Crystal record: BaCr4InO7 (F-43m)

BaCr4InO7 was derived from BaFe4InO7 (F-43m) by replacing Fe by Cr.

Method
VASP relaxed the cell in r2SCAN, with PBE PAW potentials (O, Cr, In_d, Ba_sv_GW), a 520 eV cutoff, Gaussian smearing of 0.1 eV. A copy was also relaxed with PBEsol (Quantum ESPRESSO).

Computing times, on virtual CPUs of a shared Intel Xeon server
Method | k-points | One run
r2SCAN (VASP) | 6×6×6 | not given
PBEsol (Quantum ESPRESSO) | 6×6×6 | 2.4 min on 8 CPUs
PBEsol+DMFT (w2dynamics) | 8×8×8 | not given
One run is the wall time to compute the 13-atom cell from scratch, at fixed geometry with those k-points, plus any analysis of its bands, orbitals and charges, which differs between methods. DMFT's k-points and times are for primitive cells, which can have fewer atoms, and one run covers its bands and all the iterations of its loop.

A machine-learned potential finds that this structure, once disturbed, distorts and gains at least 73 meV per atom. r2SCAN tends to overstate a metal's moments. r2SCAN often misses the gap of magnetic compounds like this one. The density of states is a broadened average over interpolated bands, and can be 20% or more from the value at the Fermi level itself. The spins were started parallel, and another order may lie lower.

Properties
Method | Formation energy (eV/atom) | Spin moment per atom (μB) | Volume per atom (Å³) | Density of states within 0.4 eV of E_F (states/eV per atom)
r2SCAN | −1.915 | 1.00 | 13.37 | 0.48
PBEsol | −1.628 | 1.00 | 13.04 | 0.54

It has no band gap in r2SCAN, and the states at the Fermi level are mainly Cr d. The machine-learned potential MACE-MPA-0 disagrees on the volume per atom, giving 14.72 Å³. The hybrid HSE06 in the program VASP has no result, as it failed a test of convergence. Dynamical mean-field theory (PBEsol+DMFT in w2dynamics; U = 5.7 eV and J = 0.7 eV on Cr d; a static U of 8 eV on O p) describes the paramagnet at 600 K. Such results depend on U and J, and some true Mott insulators stay metals. The paramagnet is a bad metal, in which d electrons of Cr scatter too strongly to form quasiparticles, so it has no mass enhancement. It has unscreened d moments of up to 3.3 μB.

Stability
At 0 K, the machine-learned potential MACE-MPA-0 finds it unstable, with imaginary vibration at the zone centre (down to 246i cm⁻¹).

Structure
The crystal is cubic (F-43m). Its primitive cell in POSCAR format:
BaCr4InO7
1.0
0 4.4295 4.4295
4.4295 0 4.4295
4.4295 4.4295 0
O Cr In Ba
7 4 1 1
Direct
0.5 0.5 0.5
0.9911 0.5089 0.5089
0.9911 0.9911 0.5089
0.5089 0.9911 0.9911
0.5089 0.5089 0.9911
0.5089 0.9911 0.5089
0.9911 0.5089 0.9911
0.3678 0.8966 0.3678
0.3678 0.3678 0.8966
0.3678 0.3678 0.3678
0.8966 0.3678 0.3678
0.75 0.75 0.75
0 0 0